Relaxed structures: P4S5

Shear strain was applied to P4S5 between [100] and [010]. The strain is the decrease of the right angle between them, in hundredths of a radian. Only the atoms relaxed in the strained cells.

P4S5 (P21/m), relaxed in r2SCAN+D3(BJ) (VASP):
{"group": "P2_1/m", "cell": {"a": 6.36, "b": 10.849, "c": 6.597, "beta": 115.92}, "sites": [["P", "2e", 0.13, 0.25, 0.2315], ["P", "2e", 0.2812, 0.75, 0.3325], ["P", "4f", 0.4177, 0.6439, 0.8521], ["S", "2e", 0.3569, 0.25, 0.5829], ["S", "4f", 0.2177, 0.6038, 0.509], ["S", "4f", 0.234, 0.1039, 0.084]]}

P4S5 (P21/m), relaxed in rev-vdW-DF2 (VASP):
{"group": "P2_1/m", "cell": {"a": 6.322, "b": 10.832, "c": 6.56, "beta": 115.7}, "sites": [["P", "2e", 0.1238, 0.25, 0.2321], ["P", "2e", 0.2774, 0.75, 0.3253], ["P", "4f", 0.4148, 0.6425, 0.8541], ["S", "2e", 0.3549, 0.25, 0.5894], ["S", "4f", 0.2135, 0.6019, 0.506], ["S", "4f", 0.2313, 0.1021, 0.0823]]}

P4S5 (P21/m), +1.8% shear strain between [100] and [010], relaxed in r2SCAN+D3(BJ) (VASP):
{"group": "P-1", "cell": {"a": 6.361, "b": 6.598, "c": 10.848, "alpha": 89.55, "beta": 88.97, "gamma": 64.06}, "sites": [["P", "2i", 0.1307, 0.7678, 0.2517], ["P", "2i", 0.2805, 0.6683, 0.7484], ["P", "2i", 0.4149, 0.15, 0.857], ["P", "2i", 0.4191, 0.1475, 0.6449], ["S", "2i", 0.2137, 0.4935, 0.8959], ["S", "2i", 0.2205, 0.4902, 0.6035], ["S", "2i", 0.2318, 0.9172, 0.3964], ["S", "2i", 0.2376, 0.9136, 0.1042], ["S", "2i", 0.3575, 0.4164, 0.2525]]}

P4S5 (P21/m), +1.8% shear strain between [100] and [010], relaxed in rev-vdW-DF2 (VASP):
{"group": "P-1", "cell": {"a": 6.322, "b": 6.559, "c": 10.833, "alpha": 89.55, "beta": 88.97, "gamma": 64.31}, "sites": [["P", "2i", 0.1236, 0.7678, 0.2515], ["P", "2i", 0.2777, 0.6748, 0.7481], ["P", "2i", 0.4125, 0.1475, 0.8584], ["P", "2i", 0.4172, 0.1446, 0.6433], ["S", "2i", 0.2098, 0.4961, 0.8974], ["S", "2i", 0.2177, 0.4922, 0.6012], ["S", "2i", 0.2279, 0.9198, 0.398], ["S", "2i", 0.2344, 0.9156, 0.1022], ["S", "2i", 0.3546, 0.4106, 0.2524]]}

P4S5 (P21/m), +3.6% shear strain between [100] and [010], relaxed in r2SCAN+D3(BJ) (VASP):
{"group": "P-1", "cell": {"a": 6.362, "b": 6.598, "c": 10.849, "alpha": 89.1, "beta": 87.94, "gamma": 64.06}, "sites": [["P", "2i", 0.1319, 0.7665, 0.2534], ["P", "2i", 0.2796, 0.6697, 0.7468], ["P", "2i", 0.4113, 0.1528, 0.858], ["P", "2i", 0.4198, 0.1476, 0.6458], ["S", "2i", 0.2091, 0.4968, 0.8955], ["S", "2i", 0.2229, 0.4898, 0.6031], ["S", "2i", 0.2302, 0.9178, 0.3966], ["S", "2i", 0.2419, 0.9104, 0.1044], ["S", "2i", 0.3585, 0.415, 0.255]]}

P4S5 (P21/m), +3.6% shear strain between [100] and [010], relaxed in rev-vdW-DF2 (VASP):
{"group": "P-1", "cell": {"a": 6.323, "b": 6.559, "c": 10.834, "alpha": 89.1, "beta": 87.94, "gamma": 64.3}, "sites": [["P", "2i", 0.1247, 0.7665, 0.2531], ["P", "2i", 0.2769, 0.6761, 0.7461], ["P", "2i", 0.4089, 0.1503, 0.8593], ["P", "2i", 0.4183, 0.1445, 0.6442], ["S", "2i", 0.205, 0.4994, 0.8967], ["S", "2i", 0.2206, 0.4916, 0.6005], ["S", "2i", 0.2259, 0.9207, 0.398], ["S", "2i", 0.2389, 0.9123, 0.1023], ["S", "2i", 0.3554, 0.4093, 0.255]]}

P4S5 (P21/m), +5.4% shear strain between [100] and [010], relaxed in r2SCAN+D3(BJ) (VASP):
{"group": "P-1", "cell": {"a": 6.364, "b": 6.599, "c": 10.852, "alpha": 88.65, "beta": 86.91, "gamma": 64.06}, "sites": [["P", "2i", 0.134, 0.7643, 0.2551], ["P", "2i", 0.2778, 0.6719, 0.7449], ["P", "2i", 0.4067, 0.1565, 0.8589], ["P", "2i", 0.4197, 0.1483, 0.6467], ["S", "2i", 0.2036, 0.501, 0.895], ["S", "2i", 0.2244, 0.4901, 0.6026], ["S", "2i", 0.2293, 0.9178, 0.3968], ["S", "2i", 0.2473, 0.9064, 0.1048], ["S", "2i", 0.3602, 0.4129, 0.2576]]}

P4S5 (P21/m), +5.4% shear strain between [100] and [010], relaxed in rev-vdW-DF2 (VASP):
{"group": "P-1", "cell": {"a": 6.324, "b": 6.559, "c": 10.836, "alpha": 88.66, "beta": 86.91, "gamma": 64.3}, "sites": [["P", "2i", 0.1265, 0.7644, 0.2546], ["P", "2i", 0.2756, 0.6782, 0.7441], ["P", "2i", 0.4044, 0.154, 0.8602], ["P", "2i", 0.4186, 0.1452, 0.6451], ["S", "2i", 0.1995, 0.5037, 0.8959], ["S", "2i", 0.2231, 0.4918, 0.5998], ["S", "2i", 0.2245, 0.9209, 0.398], ["S", "2i", 0.2442, 0.9082, 0.1025], ["S", "2i", 0.3566, 0.4072, 0.2575]]}
